Relaxed structures: Al4PAs3

In Al4PAs3, one P atom in 5 was replaced by Ge or Sb. All runs used one cell of 40 atoms, in which the atoms and the lattice relaxed.

Al4PAs3 (I-42m), relaxed in r2SCAN (our DFT code):
{"group": "I-42m", "cell": {"a": 5.627, "c": 11.251}, "sites": [["Al", "8i", 0.2444, 0.2444, 0.877], ["As", "2b", 0, 0, 0.5], ["As", "4d", 0, 0.5, 0.25], ["P", "2a", 0, 0, 0]]}

Al4PAs3 (I-42m), relaxed in vdW-DF3-opt2 (Quantum ESPRESSO):
{"group": "I-42m", "cell": {"a": 5.65, "c": 11.296}, "sites": [["Al", "8i", 0.2438, 0.2438, 0.8772], ["As", "2b", 0, 0, 0.5], ["As", "4d", 0, 0.5, 0.25], ["P", "2a", 0, 0, 0]]}

Al4PAs3 (I-42m), relaxed in r2SCAN+rVV10 (our DFT code):
{"group": "I-42m", "cell": {"a": 5.615, "c": 11.227}, "sites": [["Al", "8i", 0.2444, 0.2444, 0.877], ["As", "2b", 0, 0, 0.5], ["As", "4d", 0, 0.5, 0.25], ["P", "2a", 0, 0, 0]]}

Al4PAs3 (I-42m), relaxed in HSE06 (our DFT code):
{"group": "I-42m", "cell": {"a": 5.63, "c": 11.256}, "sites": [["Al", "8i", 0.2442, 0.2442, 0.8771], ["As", "2b", 0, 0, 0.5], ["As", "4d", 0, 0.5, 0.25], ["P", "2a", 0, 0, 0]]}

Ge substituting for P in Al4PAs3 (I-42m), 1 in 5, spin-polarized, relaxed in r2SCAN (our DFT code):
{"group": "I-4", "cell": {"a": 12.631, "c": 11.257}, "sites": [["Al", "8g", 0.0448, 0.651, 0.3781], ["Al", "8g", 0.05, 0.1498, 0.1254], ["Al", "8g", 0.051, 0.153, 0.623], ["Al", "8g", 0.0541, 0.649, 0.8765], ["Al", "8g", 0.2484, 0.7485, 0.1217], ["As", "2b", 0, 0, 0.5], ["As", "2c", 0, 0.5, 0.25], ["As", "2d", 0, 0.5, 0.75], ["As", "8g", 0.0991, 0.3023, 0.0004], ["As", "8g", 0.1006, 0.7987, 0.2517], ["As", "8g", 0.1008, 0.799, 0.7482], ["Ge", "2a", 0, 0, 0], ["P", "8g", 0.1014, 0.2993, 0.5004]]}

Ge substituting for P in Al4PAs3 (I-42m), 1 in 5, spin-polarized, relaxed in PBEsol (our DFT code):
{"group": "I-4", "cell": {"a": 12.612, "c": 11.259}, "sites": [["Al", "8g", 0.0447, 0.6508, 0.3785], ["Al", "8g", 0.0497, 0.1492, 0.1258], ["Al", "8g", 0.0511, 0.1533, 0.6228], ["Al", "8g", 0.0543, 0.6492, 0.8764], ["Al", "8g", 0.2481, 0.7488, 0.1213], ["As", "2b", 0, 0, 0.5], ["As", "2c", 0, 0.5, 0.25], ["As", "2d", 0, 0.5, 0.75], ["As", "8g", 0.0987, 0.302, 0.0007], ["As", "8g", 0.1006, 0.7984, 0.2521], ["As", "8g", 0.1011, 0.7989, 0.7476], ["Ge", "2a", 0, 0, 0], ["P", "8g", 0.1016, 0.2994, 0.5004]]}

Ge substituting for P in Al4PAs3 (I-42m), 1 in 5, spin-polarized, relaxed in r2SCAN+rVV10 (our DFT code):
{"group": "I-4", "cell": {"a": 12.601, "c": 11.236}, "sites": [["Al", "8g", 0.0448, 0.6509, 0.3781], ["Al", "8g", 0.0499, 0.1496, 0.1255], ["Al", "8g", 0.051, 0.153, 0.623], ["Al", "8g", 0.0541, 0.6491, 0.8764], ["Al", "8g", 0.2483, 0.7486, 0.1216], ["As", "2b", 0, 0, 0.5], ["As", "2c", 0, 0.5, 0.25], ["As", "2d", 0, 0.5, 0.75], ["As", "8g", 0.099, 0.3022, 0.0004], ["As", "8g", 0.1006, 0.7986, 0.2519], ["As", "8g", 0.1009, 0.799, 0.748], ["Ge", "2a", 0, 0, 0], ["P", "8g", 0.1014, 0.2994, 0.5004]]}

Sb substituting for P in Al4PAs3 (I-42m), 1 in 5, relaxed in r2SCAN (our DFT code):
{"group": "I-4", "cell": {"a": 12.656, "c": 11.324}, "sites": [["Al", "8g", 0.0445, 0.65, 0.3794], ["Al", "8g", 0.0513, 0.153, 0.6222], ["Al", "8g", 0.0524, 0.1586, 0.1344], ["Al", "8g", 0.0548, 0.649, 0.8758], ["Al", "8g", 0.248, 0.7494, 0.1203], ["As", "2b", 0, 0, 0.5], ["As", "2c", 0, 0.5, 0.25], ["As", "2d", 0, 0.5, 0.75], ["As", "8g", 0.0981, 0.3034, 0.9999], ["As", "8g", 0.1014, 0.7973, 0.7453], ["As", "8g", 0.1017, 0.7973, 0.2542], ["P", "8g", 0.1019, 0.2995, 0.5006], ["Sb", "2a", 0, 0, 0]]}

Sb substituting for P in Al4PAs3 (I-42m), 1 in 5, relaxed in PBEsol (our DFT code):
{"group": "I-4", "cell": {"a": 12.643, "c": 11.313}, "sites": [["Al", "8g", 0.0442, 0.6499, 0.3796], ["Al", "8g", 0.0513, 0.1531, 0.6221], ["Al", "8g", 0.0523, 0.1587, 0.1347], ["Al", "8g", 0.0552, 0.6489, 0.8758], ["Al", "8g", 0.2479, 0.7495, 0.1199], ["As", "2b", 0, 0, 0.5], ["As", "2c", 0, 0.5, 0.25], ["As", "2d", 0, 0.5, 0.75], ["As", "8g", 0.0977, 0.3035, 0.9999], ["As", "8g", 0.1015, 0.7972, 0.7451], ["As", "8g", 0.102, 0.7971, 0.2545], ["P", "8g", 0.102, 0.2993, 0.5006], ["Sb", "2a", 0, 0, 0]]}

Sb substituting for P in Al4PAs3 (I-42m), 1 in 5, relaxed in vdW-DF3-opt2 (Quantum ESPRESSO):
{"group": "I-4", "cell": {"a": 12.707, "c": 11.37}, "sites": [["Al", "8g", 0.0441, 0.65, 0.3797], ["Al", "8g", 0.0514, 0.1533, 0.622], ["Al", "8g", 0.0523, 0.1584, 0.1345], ["Al", "8g", 0.0553, 0.6489, 0.8759], ["Al", "8g", 0.2478, 0.7493, 0.1199], ["As", "2b", 0, 0, 0.5], ["As", "2c", 0, 0.5, 0.25], ["As", "2d", 0, 0.5, 0.75], ["As", "8g", 0.0978, 0.3034, 0], ["As", "8g", 0.1015, 0.7972, 0.7451], ["As", "8g", 0.1019, 0.7972, 0.2544], ["P", "8g", 0.102, 0.2993, 0.5006], ["Sb", "2a", 0, 0, 0]]}

Sb substituting for P in Al4PAs3 (I-42m), 1 in 5, relaxed in r2SCAN+rVV10 (our DFT code):
{"group": "I-4", "cell": {"a": 12.628, "c": 11.299}, "sites": [["Al", "8g", 0.0445, 0.6499, 0.3794], ["Al", "8g", 0.0513, 0.153, 0.6222], ["Al", "8g", 0.0524, 0.1587, 0.1345], ["Al", "8g", 0.0549, 0.649, 0.8758], ["Al", "8g", 0.248, 0.7495, 0.1202], ["As", "2b", 0, 0, 0.5], ["As", "2c", 0, 0.5, 0.25], ["As", "2d", 0, 0.5, 0.75], ["As", "8g", 0.098, 0.3034, 0.9999], ["As", "8g", 0.1014, 0.7973, 0.7452], ["As", "8g", 0.1018, 0.7972, 0.2543], ["P", "8g", 0.1019, 0.2994, 0.5006], ["Sb", "2a", 0, 0, 0]]}

Sb substituting for P in Al4PAs3 (I-42m), 1 in 5, relaxed in HSE06 (our DFT code):
{"group": "I-4", "cell": {"a": 12.662, "c": 11.329}, "sites": [["Al", "8g", 0.0444, 0.65, 0.3795], ["Al", "8g", 0.0513, 0.1531, 0.6221], ["Al", "8g", 0.0524, 0.1585, 0.1343], ["Al", "8g", 0.055, 0.6489, 0.8759], ["Al", "8g", 0.2479, 0.7492, 0.1202], ["As", "2b", 0, 0, 0.5], ["As", "2c", 0, 0.5, 0.25], ["As", "2d", 0, 0.5, 0.75], ["As", "8g", 0.0981, 0.3034, 0.9999], ["As", "8g", 0.1015, 0.7973, 0.7453], ["As", "8g", 0.1018, 0.7973, 0.2543], ["P", "8g", 0.1018, 0.2994, 0.5006], ["Sb", "2a", 0, 0, 0]]}
